Relaxed structures: NpNi2Si2

Biaxial strain was applied to NpNi2Si2 in the (110) plane. Positive strain is tensile. Indices refer to the conventional cell of the ordered crystal (I4/mmm). The atoms and the rest of the lattice relaxed, so that the only stress is the imposed one.

NpNi2Si2 (I4/mmm), spin-polarized, relaxed in HSE06:
{"group": "I4/mmm", "cell": {"a": 3.952, "c": 9.476}, "sites": [["Ni", "4d", 0, 0.5, 0.25], ["Np", "2a", 0, 0, 0], ["Si", "4e", 0, 0, 0.373]]}

NpNi2Si2 (I4/mmm), +0.75% biaxial strain in the (110) plane, spin-polarized, relaxed in PBEsol (doubtful):
{"group": "Fmmm", "cell": {"a": 5.429, "b": 5.511, "c": 9.69}, "sites": [["Ni", "8f", 0.25, 0.25, 0.25], ["Np", "4a", 0, 0, 0], ["Si", "8i", 0, 0, 0.3765]]}

NpNi2Si2 (I4/mmm), +1.5% biaxial strain in the (110) plane, spin-polarized, relaxed in PBEsol (doubtful):
{"group": "Fmmm", "cell": {"a": 5.39, "b": 5.552, "c": 9.762}, "sites": [["Ni", "8f", 0.25, 0.25, 0.25], ["Np", "4a", 0, 0, 0], ["Si", "8i", 0, 0, 0.3765]]}

NpNi2Si2 (I4/mmm), +1.5% biaxial strain in the (110) plane, spin-polarized, relaxed in r2SCAN (doubtful):
{"group": "Cmmm", "cell": {"a": 5.479, "b": 5.639, "c": 9.811}, "sites": [["Ni", "8m", 0.25, 0.25, 0.2491], ["Np", "2a", 0, 0, 0], ["Np", "2c", 0, 0.5, 0.5], ["Si", "4k", 0, 0, 0.3745], ["Si", "4l", 0, 0.5, 0.1267]]}

NpNi2Si2 (I4/mmm), +1.5% biaxial strain in the (110) plane, spin-polarized, relaxed in HSE06:
{"group": "Cmmm", "cell": {"a": 5.589, "b": 5.672, "c": 9.62}, "sites": [["Ni", "8m", 0.25, 0.25, 0.2499], ["Np", "2a", 0, 0, 0], ["Np", "2c", 0, 0.5, 0.5], ["Si", "4k", 0, 0, 0.371], ["Si", "4l", 0, 0.5, 0.1297]]}

NpNi2Si2 (I4/mmm), +2.25% biaxial strain in the (110) plane, spin-polarized, relaxed in PBEsol (doubtful):
{"group": "Fmmm", "cell": {"a": 5.353, "b": 5.593, "c": 9.834}, "sites": [["Ni", "8f", 0.25, 0.25, 0.25], ["Np", "4a", 0, 0, 0], ["Si", "8i", 0, 0, 0.3765]]}

NpNi2Si2 (I4/mmm), +2.25% biaxial strain in the (110) plane, spin-polarized, relaxed in r2SCAN (doubtful):
{"group": "Cmmm", "cell": {"a": 5.446, "b": 5.681, "c": 9.883}, "sites": [["Ni", "8m", 0.25, 0.25, 0.2493], ["Np", "2a", 0, 0, 0], ["Np", "2c", 0, 0.5, 0.5], ["Si", "4k", 0, 0, 0.3743], ["Si", "4l", 0, 0.5, 0.1274]]}

NpNi2Si2 (I4/mmm), +2.25% biaxial strain in the (110) plane, other dimensions held, spin-polarized, relaxed in PBEsol (doubtful):
{"group": "Fmmm", "cell": {"a": 5.47, "b": 5.593, "c": 9.834}, "sites": [["Ni", "8f", 0.25, 0.25, 0.25], ["Np", "4a", 0, 0, 0], ["Si", "8i", 0, 0, 0.3756]]}

NpNi2Si2 (I4/mmm), +2.25% biaxial strain in the (110) plane, other dimensions held, spin-polarized, relaxed in r2SCAN (doubtful):
{"group": "Cmmm", "cell": {"a": 5.556, "b": 5.681, "c": 9.883}, "sites": [["Ni", "8m", 0.25, 0.25, 0.2491], ["Np", "2a", 0, 0, 0], ["Np", "2c", 0, 0.5, 0.5], ["Si", "4k", 0, 0, 0.373], ["Si", "4l", 0, 0.5, 0.1282]]}
